Relaxed structures: AgSnMnTe3

Films of AgSnMnTe3 were cut with (001), (010) or (100) faces. Each has the bulk's composition, and bare surfaces. Indices refer to the conventional cell of the ordered crystal (P21/m). The in-plane lattice was held at the bulk's, and all atoms relaxed.

The (001) surface of AgSnMnTe3 (P21/m), 9.3 Å film, spin-polarized, relaxed in PBEsol:
12
Lattice="7.9635 0 0 0 4.0563 0 0 0 19.909" pbc="T T F"
Te 1.721 1.014 6.161
Te 5.194 1.014 6.467
Mn 3.447 3.042 6.94
Sn 0.121 3.042 7.858
Ag 4.391 1.014 9.049
Te 2.57 3.042 9.72
Te 7.122 1.014 10.189
Ag 5.301 3.042 10.86
Sn 1.607 1.014 12.051
Mn 6.245 1.014 12.969
Te 4.498 3.042 13.442
Te 0.007 3.042 13.748

The (010) surface of AgSnMnTe3 (P21/m), 8.1 Å film, spin-polarized, relaxed in PBEsol:
24
Lattice="9.7485 -0.0093 0 -2.5401 7.5475 0 0 0 19.0812" pbc="T T F"
Te -0.082 1.972 6.209
Te 4.668 3.067 6.288
Te 3.74 6.708 6.381
Sn 0.493 5.762 6.781
Ag 6.439 6.978 6.907
Mn 2.363 2.304 7.15
Sn 6.873 1.7 7.868
Mn 4.774 5.026 8.135
Te 7.664 4.941 8.158
Te 3.202 0.378 8.741
Te 2.188 4.385 8.799
Ag 0.51 1.126 8.852
Ag 6.698 6.412 10.229
Te 5.02 3.153 10.282
Te 4.006 7.16 10.34
Mn 2.435 2.512 10.946
Te -0.456 2.597 10.923
Sn 0.335 5.838 11.213
Mn 4.845 5.234 11.931
Ag 0.769 0.561 12.174
Sn 6.716 1.776 12.3
Te 3.468 0.83 12.7
Te 2.541 4.471 12.793
Te 7.291 5.566 12.872

The (100) surface of AgSnMnTe3 (P21/m), 15.1 Å film, spin-polarized, relaxed in PBEsol:
24
Lattice="4.0563 0 0 0 9.7485 0 0 0 26.8793" pbc="T T F"
Te 3.042 2.99 6.069
Sn 3.042 6.016 7.12
Ag 3.042 0.515 7.17
Te 1.014 8.502 7.661
Mn 1.014 2.514 7.838
Te 1.014 4.931 9.012
Te 3.042 1.982 9.703
Sn 1.014 9.319 10.5
Mn 3.042 4.421 11.076
Te 3.042 7.184 11.217
Te 1.014 3.584 12.608
Ag 1.014 6.246 13.09
Ag 3.042 8.186 13.789
Te 3.042 1.098 14.271
Te 1.014 7.248 15.662
Mn 1.014 0.261 15.804
Sn 3.042 5.112 16.379
Te 1.014 2.701 17.176
Te 3.042 9.5 17.867
Mn 3.042 2.168 19.042
Te 3.042 5.929 19.218
Ag 1.014 4.168 19.709
Sn 1.014 8.416 19.759
Te 1.014 1.693 20.81
